Crystal record: RbMgIrCl6 (P312)

The starting structure is a calculated one from the Alexandria database (agm005099408).

Method
Structure relaxed by PBEsol in the program VASP. Also run on that structure: the hybrid HSE06 (Quantum ESPRESSO) and LDA+SOC (GPAW). Relaxed separately: the machine-learned potential PET-MAD-S 1.6.

Computing times, on virtual CPUs of a shared Intel Xeon server
Method | k-points | One run
PBEsol (VASP) | 5×5×4 | not given
LDA+SOC (GPAW) | 5×5×4 | 3.8 min on 2 CPUs
r2SCAN (VASP) | 5×5×4 | not given
SCAN+rVV10 (VASP) | 5×5×4 | not given
HSE06 (Quantum ESPRESSO) | 3×3×2 | not given
DD-r2SCANH (VASP) | 3×3×2 | not given
HSE06+BSE (VASP) | 5×5×4 | not given
PET-MAD-S 1.6 | n/a | under 1 s on 1 CPU
One run is the wall time to compute the 9-atom cell from scratch, at fixed geometry with those k-points, plus any analysis of its bands, orbitals and charges, which differs between methods. One run of DD-r2SCANH (VASP) leaves out the run for its permittivity. The time of a method with +BSE in its name includes its semilocal bands and screening, but not the run whose gap it borrows.

Optical values are for the mean permittivity over polarisations, from direct transitions, broadened by 0.1 eV or more, and lack excitons, local fields and phonons. They have a k-mesh of their own (8×8×6), which can leave them a few per cent off. The onset of absorption is not the band gap. In tests on known crystals, it was typically 23% too low in PBEsol and 8% too low in r2SCAN. For HSE06 they come from the transitions of PBEsol, all moved by the difference between the direct gaps, which can jump by a few tenths of an eV where that gap changes its k-point or its bands. In tests on transparent crystals, the index at 589 nm was typically 11% too high in PBEsol and 6% too high in r2SCAN, and 3 or 4% off with the hybrid HSE06. In tests on known crystals, the index and extinction at 193 nm were typically 0.1 off, and at times 0.6. A method whose gap is too narrow can find absorption in a crystal that is really transparent at that wavelength.

Structure
{"space_group": "P312 (No. 149)", "abc_angstrom": [6.25, 6.25, 7.376], "angles": [90, 90, 120], "sites": [["Mg", "1d", 0.3333, 0.6667, 0.5], ["Cl", "6l", 0.6478, 0.0183, 0.3169], ["Rb", "1a", 0, 0, 0], ["Ir", "1f", 0.6667, 0.3333, 0.5]]}

Rb has 6 Cl at 3.25 Å; Mg has 6 Cl at 2.49 Å; Ir has 6 Cl at 2.34 Å.

Properties
Property | Method and value
Band gap (eV) | PBEsol gives 2.20, HSE06 gives 3.90, LDA+SOC gives 1.97
Formation energy (eV/atom) | PBEsol gives −1.346, PET-MAD-S 1.6 gives −1.565
Volume per atom (Å³) | PBEsol gives 27.73, PET-MAD-S 1.6 gives 28.22
Onset of strong absorption (10 per μm), in eV | PBEsol gives 4.06
Reflectance at 589 nm (%) | PBEsol gives 12.2, HSE06 gives 8.6
Refractive index at 589 nm | PBEsol gives 2.07, HSE06 gives 1.83
Extinction coefficient at 193 nm | PBEsol gives 0.93, HSE06 gives 1.02

In PBEsol the gap is nearly direct; the valence edge is mainly Ir d and Cl p; the conduction edge is mainly Ir d and Cl p. The hybrid DD-r2SCANH in the program VASP disagrees on the extinction coefficient at 193 nm, giving 0.01. Excitons were added by the Bethe-Salpeter equation (HSE06+BSE, in VASP), on r2SCAN bands moved rigidly to the gap of HSE06. In tests, such excitons' binding energies lay 10 to 90% above those of published calculations. The ions are held still. In a polar crystal their screening weakens the real binding, at times severalfold if it is well under 1 eV. HSE06's gap is often 1 to 3 eV too narrow in a wide-gap crystal, and about 1 eV in a thin film, which puts the excitons too low by as much, and an index up to 15% too high. In HSE06+BSE, the lowest direct exciton's binding energy is 3.05 eV and the lowest bright exciton's energy is 3.13 eV. The binding energy counts from the smallest direct gap, and that exciton is dark or weak.

Stability
At 0 K, PBEsol finds no imaginary vibration at the zone centre.